Relaxed structures: TiNb2N3

Biaxial strain was applied to TiNb2N3 in the (001) plane. Positive strain is tensile. Indices refer to the conventional cell of the ordered crystal (C2/m). On the cubic axes of the simpler crystal in which Ti and Nb aren't told apart, (001) is of the type {111}. The atoms and the rest of the lattice relaxed, so that the only stress is the imposed one.

TiNb2N3 (C2/m), unstable to distortion according to a learned potential, relaxed in PBE:
{"group": "C2/m", "cell": {"a": 5.344, "b": 9.242, "c": 5.351, "beta": 109.18}, "sites": [["N", "4i", 0.2287, 0.5, 0.2283], ["N", "8j", 0.246, 0.3268, 0.7544], ["Nb", "2a", 0, 0, 0], ["Nb", "2d", 0, 0.5, 0.5], ["Nb", "4h", 0, 0.155, 0.5], ["Ti", "4g", 0, 0.332, 0]]}

TiNb2N3 (C2/m), -1.2% biaxial strain in the (001) plane, relaxed in PBE:
{"group": "C2/m", "cell": {"a": 5.28, "b": 9.131, "c": 5.403, "beta": 108.8}, "sites": [["N", "4i", 0.2294, 0.5, 0.2286], ["N", "8j", 0.2465, 0.3271, 0.7559], ["Nb", "2a", 0, 0, 0], ["Nb", "2d", 0, 0.5, 0.5], ["Nb", "4h", 0, 0.1562, 0.5], ["Ti", "4g", 0, 0.332, 0]]}

TiNb2N3 (C2/m), -2.4% biaxial strain in the (001) plane, relaxed in PBE:
{"group": "C2/m", "cell": {"a": 5.216, "b": 9.02, "c": 5.46, "beta": 108.43}, "sites": [["N", "4i", 0.2303, 0.5, 0.229], ["N", "8j", 0.2472, 0.3275, 0.7575], ["Nb", "2a", 0, 0, 0], ["Nb", "2d", 0, 0.5, 0.5], ["Nb", "4h", 0, 0.1577, 0.5], ["Ti", "4g", 0, 0.3319, 0]]}

TiNb2N3 (C2/m), -3.6% biaxial strain in the (001) plane, relaxed in PBE:
{"group": "C2/m", "cell": {"a": 5.152, "b": 8.909, "c": 5.515, "beta": 108.0}, "sites": [["N", "4i", 0.2315, 0.5, 0.2297], ["N", "8j", 0.2479, 0.328, 0.7589], ["Nb", "2a", 0, 0, 0], ["Nb", "2d", 0, 0.5, 0.5], ["Nb", "4h", 0, 0.1593, 0.5], ["Ti", "4g", 0, 0.3319, 0]]}

TiNb2N3 (C2/m), -3.6% biaxial strain in the (001) plane, other dimensions held, relaxed in PBE:
{"group": "C2/m", "cell": {"a": 5.152, "b": 8.909, "c": 5.331, "beta": 108.53}, "sites": [["N", "4i", 0.2294, 0.5, 0.2286], ["N", "8j", 0.2467, 0.3272, 0.7576], ["Nb", "2a", 0, 0, 0], ["Nb", "2d", 0, 0.5, 0.5], ["Nb", "4h", 0, 0.1578, 0.5], ["Ti", "4g", 0, 0.3318, 0]]}
